Crystal record: BaCdMnO4 (Fmm2)

This crystal was modelled from SrCaMnO4 (I4mm) by replacing Sr by Ba, then replacing Ca by Cd.

Method
r2SCAN: meta-GGA DFT (VASP), gave the structure
HSE06: hybrid DFT (VASP), at the r2SCAN geometry
PBEsol: plane-wave DFT (VASP), relaxed for itself
PET-OMat-S: machine-learned potential, relaxed for itself

Computing times, on virtual CPUs of a shared AMD EPYC server
Method | k-points | One run
r2SCAN (VASP) | 5×5×5 | not given
PBEsol (VASP) | 5×5×5 | not given
HSE06 (VASP) | 3×3×3 | not given
PET-OMat-S | n/a | under 1 s on 1 CPU
PBEsol+DMFT (w2dynamics) | 10×10×10 | 12 min on 8 CPUs
One run is the wall time to compute the 14-atom cell from scratch, at fixed geometry with those k-points, plus any analysis of its bands, orbitals and charges, which differs between methods. DMFT's k-points and times are for primitive cells, which can have fewer atoms, and one run covers its bands and all the iterations of its loop.

To within 0.02 Å, the relaxed crystal has the higher symmetry I4mm. A machine-learned potential finds that this structure, once disturbed, distorts and gains at least 37 meV per atom. In a test of crystals so near a higher symmetry, about one in twenty had stopped over 1 meV per atom short of its minimum. The formation energy's elemental references include antiferromagnetic fcc Mn. Bulk BaCdMnO4 was computed with one antiparallel order, which can lower its symmetry. At its relaxed geometry under PBEsol, the parallel order ends about 75 meV per magnetic atom higher, and no other order was tried.

Structure
Orthorhombic, Fmm2 (No. 42), with a = 5.399 Å, b = 5.400 Å, c = 12.459 Å
O 4a (0, 0, 0.5136), 4a (0, 0, 0.2024), 8b (1/4, 1/4, 0.3454)
Cd 4a (0, 0, 0.7110)
Mn 4a (0, 0, 0.3505)
Ba 4a (0, 0, 0.0036)

Mn has 6 O at 1.84 to 2.03 Å.

Stability
At 0 K, PET-OMat-S finds it unstable, with imaginary vibration at the zone centre (down to 151i cm⁻¹).

Properties
Method | Band gap (eV) | Formation energy (eV/atom) | Volume per atom (Å³)
r2SCAN | 0.83 | −2.035 | 12.97
HSE06 | 1.99 | n/a | n/a
PBEsol | 0.49 | −1.831 | 12.68
PET-OMat-S | n/a | n/a | 13.80

In r2SCAN the gap is direct; the valence edge is mainly O p; the conduction edge is mainly Mn d. Dynamical mean-field theory (PBEsol+DMFT in w2dynamics; U = 6.8 eV and J = 0.76 eV on Mn d; a static U of 8 eV on O p) describes the paramagnet at 600 K. Such results depend on U and J, and a gap is typically 0.6 eV off. The paramagnet is an insulator, whose states are 52% Mn d just below the gap and 85% just above. It has a gap of about 1.3 eV and unscreened d moments of up to 3.0 μB.